Relaxed structures: Cd7ZnS2Se6

In Cd7ZnS2Se6, one Cd atom in 14 (site 4 of 7) was replaced by Ga or Ag. All runs used one cell of 32 atoms, in which the atoms and the lattice relaxed.

Cd7ZnS2Se6 (Pm), relaxed in N12 (VASP):
{"group": "Pm", "cell": {"a": 7.335, "b": 4.223, "c": 14.003, "beta": 99.97}, "sites": [["Cd", "1a", 0.2498, 0, 0.7503], ["Cd", "1a", 0.5118, 0, 0.4956], ["Cd", "1a", 0.9863, 0, 0.9986], ["Cd", "1b", 0.2502, 0.5, 0.246], ["Cd", "1b", 0.5125, 0.5, 0.0063], ["Cd", "1b", 0.7524, 0.5, 0.7558], ["Cd", "1b", 0.987, 0.5, 0.4902], ["S", "1a", 0.8105, 0, 0.4265], ["S", "1b", 0.8113, 0.5, 0.9384], ["Se", "1a", 0.0428, 0, 0.1897], ["Se", "1a", 0.3122, 0, 0.9419], ["Se", "1a", 0.5651, 0, 0.6865], ["Se", "1b", 0.0573, 0.5, 0.682], ["Se", "1b", 0.3129, 0.5, 0.4362], ["Se", "1b", 0.5852, 0.5, 0.1984], ["Zn", "1a", 0.7527, 0, 0.2575]]}

Ga substituting for Cd (site 4 of 7) in Cd7ZnS2Se6 (Pm), 1 in 14, relaxed in r2SCAN (our DFT code):
32
Lattice="0 -8.4727 0 -7.3901 -4.2363 0.0006 2.4645 4.2363 -13.824" pbc="T T T"
Cd 2.405 -4.226 -13.814
Cd -1.149 -2.118 -13.753
Cd 2.405 -0.01 -13.814
Cd -1.143 2.118 -13.745
Se -5.039 -8.394 -11.132
Se -1.132 -6.355 -11.056
Se -5.039 -4.315 -11.132
Se -1.095 -2.118 -11.086
Ga -3.665 -6.355 -10.45
Cd -3.672 -2.118 -10.4
Zn -0.006 -4.226 -10.266
Zn -0.006 -0.01 -10.266
Se -3.716 -6.355 -7.953
S -0.008 -4.241 -7.932
S -0.008 0.004 -7.932
Se -3.72 -2.118 -7.773
Cd 1.14 -2.118 -7.069
Cd 1.131 -6.355 -7.03
Cd -2.382 -4.246 -6.994
Cd -2.382 0.01 -6.994
Se -6.199 -10.591 -4.384
Se -6.185 -6.355 -4.418
Se -2.442 -8.468 -4.349
Se -2.442 -4.241 -4.349
Cd -4.926 -8.471 -3.472
Cd -4.926 -4.238 -3.472
Cd -1.233 -6.355 -3.353
Cd -1.221 -2.118 -3.362
Se -4.928 -8.475 -0.811
S -1.229 -6.355 -0.82
Se -4.928 -4.234 -0.811
S -1.216 -2.118 -0.81

Ga substituting for Cd (site 4 of 7) in Cd7ZnS2Se6 (Pm), 1 in 14, relaxed in PBEsol (our DFT code):
32
Lattice="0 -8.4063 0 -7.326 -4.2032 0.0035 2.4485 4.2032 -13.7165" pbc="T T T"
Cd 2.39 -4.194 -13.71
Cd -1.132 -2.102 -13.655
Cd 2.39 -0.009 -13.71
Cd -1.13 2.102 -13.644
Se -4.988 -8.331 -11.046
Se -1.123 -6.305 -10.976
Se -4.988 -4.279 -11.046
Se -1.083 -2.102 -11.008
Ga -3.625 -6.305 -10.36
Cd -3.633 -2.102 -10.315
Zn -0.006 -4.19 -10.184
Zn -0.006 -0.014 -10.184
Se -3.683 -6.305 -7.871
S -0.003 -4.208 -7.865
S -0.003 0.005 -7.865
Se -3.684 -2.102 -7.709
Cd 1.123 -6.305 -6.973
Cd 1.128 -2.102 -7.009
Cd -2.355 -4.212 -6.935
Cd -2.355 0.009 -6.935
Se -6.133 -6.305 -4.378
Se -6.144 -10.508 -4.347
Se -2.417 -8.402 -4.312
Se -2.417 -4.207 -4.312
Cd -4.881 -8.404 -3.446
Cd -4.881 -4.205 -3.446
Cd -1.221 -6.305 -3.323
Cd -1.211 -2.102 -3.328
Se -4.886 -8.408 -0.809
S -1.215 -6.305 -0.813
Se -4.886 -4.201 -0.809
S -1.206 -2.102 -0.8

Ga substituting for Cd (site 4 of 7) in Cd7ZnS2Se6 (Pm), 1 in 14, relaxed in N12 (VASP):
32
Lattice="0 -8.436 0 -7.3428 -4.218 0.0054 2.4578 4.218 -13.7672" pbc="T T T"
Cd 2.392 -4.195 -13.758
Cd 2.392 -0.023 -13.758
Cd -1.144 -2.109 -13.731
Cd -1.135 2.109 -13.678
Se -4.987 -8.351 -11.081
Se -4.987 -4.303 -11.081
Se -1.074 -2.109 -11.067
Se -1.136 -6.327 -11.001
Ga -3.636 -6.327 -10.371
Cd -3.627 -2.109 -10.361
Zn 0 -4.198 -10.217
Zn 0 -0.02 -10.217
Se -3.676 -6.327 -7.89
S 0.004 -4.218 -7.897
S 0.004 0 -7.897
Se -3.679 -2.109 -7.75
Cd 1.138 -6.327 -7.015
Cd 1.141 -2.109 -7.027
Cd -2.349 -4.217 -6.95
Cd -2.349 -0.001 -6.95
Se -6.16 -10.545 -4.379
Se -6.156 -6.327 -4.385
Se -2.424 -8.439 -4.32
Se -2.424 -4.215 -4.32
Cd -4.899 -8.437 -3.468
Cd -4.899 -4.217 -3.468
Cd -1.226 -6.327 -3.357
Cd -1.218 -2.109 -3.312
Se -4.904 -8.446 -0.819
S -1.227 -6.327 -0.837
Se -4.904 -4.208 -0.819
S -1.21 -2.109 -0.779

Ga substituting for Cd (site 4 of 7) in Cd7ZnS2Se6 (Pm), 1 in 14, relaxed in HSE06 (our DFT code):
32
Lattice="0 -8.5126 0 -7.3933 -4.2563 0.0009 2.4662 4.2563 -13.8603" pbc="T T T"
Cd 2.403 -4.25 -13.858
Cd 2.403 -0.007 -13.858
Cd -1.15 -2.128 -13.804
Cd -1.157 2.128 -13.787
Se -5.018 -8.438 -11.166
Se -5.018 -4.331 -11.166
Se -1.178 -6.384 -11.085
Se -1.096 -2.128 -11.13
Ga -3.687 -6.384 -10.469
Cd -3.667 -2.128 -10.424
Zn -0.01 -4.241 -10.29
Zn -0.01 -0.015 -10.29
Se -3.709 -6.384 -7.969
S 0 -4.26 -7.939
S 0 0.004 -7.939
Se -3.709 -2.128 -7.794
Cd 1.145 -2.128 -7.076
Cd 1.142 -6.384 -7.046
Cd -2.381 -4.263 -7.005
Cd -2.381 0.007 -7.005
Se -6.196 -10.641 -4.394
Se -2.44 -8.505 -4.356
Se -6.188 -6.384 -4.42
Se -2.44 -4.264 -4.356
Cd -4.929 -8.511 -3.486
Cd -4.929 -4.258 -3.486
Cd -1.232 -6.384 -3.364
Cd -1.23 -2.128 -3.371
Se -4.93 -8.513 -0.82
S -1.225 -6.384 -0.824
Se -4.93 -4.256 -0.82
S -1.225 -2.128 -0.811

Ag substituting for Cd (site 4 of 7) in Cd7ZnS2Se6 (Pm), 1 in 14, relaxed in r2SCAN (our DFT code):
32
Lattice="0 -8.4152 0 -7.3885 -4.2076 -0.039 2.3894 4.2076 -13.8606" pbc="T T T"
Cd 2.3 -4.213 -13.845
Cd -1.236 -2.104 -13.79
Cd 2.3 0.006 -13.845
Cd -1.236 2.104 -13.759
Se -5.133 -8.402 -11.248
Se -5.133 -4.221 -11.248
Se -1.168 -6.311 -11.114
Se -1.152 -2.104 -11.128
Ag -3.745 -6.311 -10.526
Cd -3.737 -2.104 -10.458
Zn -0.055 -4.228 -10.319
Zn -0.055 0.02 -10.319
S -0.031 -4.201 -7.972
S -0.031 -0.007 -7.972
Se -3.717 -6.311 -7.899
Se -3.731 -2.104 -7.826
Cd 1.11 -6.311 -7.075
Cd 1.159 -2.104 -7.089
Cd -2.4 -4.233 -7.012
Cd -2.4 0.025 -7.012
Se -6.218 -10.519 -4.453
Se -6.209 -6.311 -4.461
Se -2.462 -8.415 -4.364
Se -2.462 -4.208 -4.364
Cd -4.946 -8.416 -3.498
Cd -4.946 -4.207 -3.498
Cd -1.246 -6.311 -3.366
Cd -1.24 -2.104 -3.379
S -1.253 -2.104 -0.852
Se -4.948 -8.419 -0.842
S -1.244 -6.311 -0.839
Se -4.948 -4.204 -0.842

Ag substituting for Cd (site 4 of 7) in Cd7ZnS2Se6 (Pm), 1 in 14, relaxed in PBEsol (our DFT code):
32
Lattice="0 -8.3448 0 -7.3195 -4.1724 -0.0374 2.3695 4.1724 -13.7463" pbc="T T T"
Cd 2.279 -4.178 -13.726
Cd -1.222 -2.086 -13.679
Cd 2.279 0.006 -13.726
Cd -1.221 2.086 -13.647
Se -5.07 -8.318 -11.151
Se -5.07 -4.199 -11.151
Se -1.173 -6.259 -11.023
Se -1.14 -2.086 -11.041
Ag -3.706 -6.259 -10.427
Cd -3.704 -2.086 -10.377
Zn -0.052 -4.195 -10.241
Zn -0.052 0.023 -10.241
S -0.029 -4.166 -7.905
S -0.029 -0.007 -7.905
Se -3.683 -6.259 -7.843
Se -3.694 -2.086 -7.763
Cd 1.099 -6.259 -7.017
Cd -2.375 -4.199 -6.955
Cd 1.145 -2.086 -7.027
Cd -2.375 0.026 -6.955
Se -6.159 -10.431 -4.417
Se -6.151 -6.259 -4.423
Se -2.437 -8.344 -4.329
Se -2.437 -4.173 -4.329
Cd -4.9 -8.346 -3.468
Cd -4.9 -4.171 -3.468
Cd -1.234 -6.259 -3.332
Cd -1.228 -2.086 -3.344
Se -4.903 -8.349 -0.836
S -1.231 -6.259 -0.83
Se -4.903 -4.168 -0.836
S -1.24 -2.086 -0.84

Ag substituting for Cd (site 4 of 7) in Cd7ZnS2Se6 (Pm), 1 in 14, relaxed in N12 (VASP):
32
Lattice="0 -8.3819 0 -7.3444 -4.191 -0.0337 2.3848 4.191 -13.7908" pbc="T T T"
Cd 2.278 -4.193 -13.779
Cd 2.278 0.002 -13.779
Cd -1.219 -2.095 -13.72
Cd -1.211 2.095 -13.693
Se -5.093 -8.359 -11.191
Se -5.093 -4.214 -11.191
Se -1.156 -6.286 -11.058
Se -1.139 -2.095 -11.071
Ag -3.713 -6.286 -10.451
Cd -3.716 -2.095 -10.424
Zn -0.048 -4.212 -10.254
Zn -0.048 0.021 -10.254
Se -3.68 -6.286 -7.852
S -0.02 -4.184 -7.921
S -0.02 -0.007 -7.921
Se -3.701 -2.095 -7.803
Cd 1.118 -6.286 -7.038
Cd -2.38 -4.208 -6.975
Cd 1.165 -2.095 -7.048
Cd -2.38 0.017 -6.975
Se -6.167 -10.477 -4.424
Se -6.159 -6.286 -4.427
Se -2.447 -8.383 -4.341
Se -2.447 -4.19 -4.341
Cd -4.914 -8.383 -3.46
Cd -4.914 -4.19 -3.46
Cd -1.233 -6.286 -3.367
Cd -1.227 -2.095 -3.374
S -1.244 -6.286 -0.853
S -1.244 -2.095 -0.86
Se -4.924 -8.387 -0.822
Se -4.924 -4.186 -0.822

Ag substituting for Cd (site 4 of 7) in Cd7ZnS2Se6 (Pm), 1 in 14, relaxed in r2SCAN+D3(BJ)-ATM (our DFT code):
32
Lattice="0 -8.3856 0 -7.3575 -4.1928 -0.0417 2.3739 4.1928 -13.7997" pbc="T T T"
Cd 2.281 -4.199 -13.783
Cd 2.281 0.006 -13.783
Cd -1.239 -2.096 -13.728
Cd -1.24 2.096 -13.697
Se -5.118 -8.369 -11.201
Se -5.118 -4.21 -11.201
Se -1.161 -6.289 -11.06
Se -1.155 -2.096 -11.077
Ag -3.723 -6.289 -10.493
Cd -3.734 -2.096 -10.42
Zn -0.06 -4.208 -10.273
Zn -0.06 0.015 -10.273
Se -3.696 -6.289 -7.874
S -0.03 -4.184 -7.936
S -0.03 -0.008 -7.936
Se -3.718 -2.096 -7.795
Cd 1.158 -2.096 -7.061
Cd 1.103 -6.289 -7.044
Cd -2.39 -4.216 -6.984
Cd -2.39 0.023 -6.984
Se -6.193 -10.482 -4.437
Se -6.181 -6.289 -4.448
Se -2.453 -8.385 -4.347
Se -2.453 -4.193 -4.347
Cd -4.928 -8.387 -3.483
Cd -4.928 -4.191 -3.483
Cd -1.243 -6.289 -3.351
Cd -1.234 -2.096 -3.367
Se -4.93 -8.389 -0.837
S -1.241 -6.289 -0.835
Se -4.93 -4.189 -0.837
S -1.251 -2.096 -0.849

Ag substituting for Cd (site 4 of 7) in Cd7ZnS2Se6 (Pm), 1 in 14, relaxed in HSE06 (our DFT code):
32
Lattice="0 -8.4545 0 -7.379 -4.2273 -0.037 2.3905 4.2273 -13.9179" pbc="T T T"
Cd 2.294 -4.233 -13.915
Cd -1.237 -2.114 -13.857
Cd 2.294 0.005 -13.915
Cd -1.237 2.114 -13.827
Se -5.123 -8.441 -11.312
Se -5.123 -4.241 -11.312
Se -1.156 -6.341 -11.167
Se -1.163 -2.114 -11.185
Ag -3.734 -6.341 -10.557
Cd -3.751 -2.114 -10.498
Zn -0.058 -4.233 -10.344
Zn -0.058 0.006 -10.344
S -0.022 -4.219 -7.986
S -0.022 -0.008 -7.986
Se -3.693 -6.341 -7.926
Se -3.718 -2.114 -7.864
Cd 1.119 -6.341 -7.094
Cd 1.171 -2.114 -7.106
Cd -2.402 -4.25 -7.031
Cd -2.402 0.023 -7.031
Se -6.2 -10.568 -4.465
Se -6.19 -6.341 -4.471
Se -2.45 -8.456 -4.378
Se -2.45 -4.226 -4.378
Cd -4.936 -8.456 -3.513
Cd -4.936 -4.226 -3.513
Cd -1.245 -6.341 -3.385
Cd -1.236 -2.114 -3.393
S -1.246 -6.341 -0.85
S -1.253 -2.114 -0.859
Se -4.942 -8.458 -0.849
Se -4.942 -4.224 -0.849
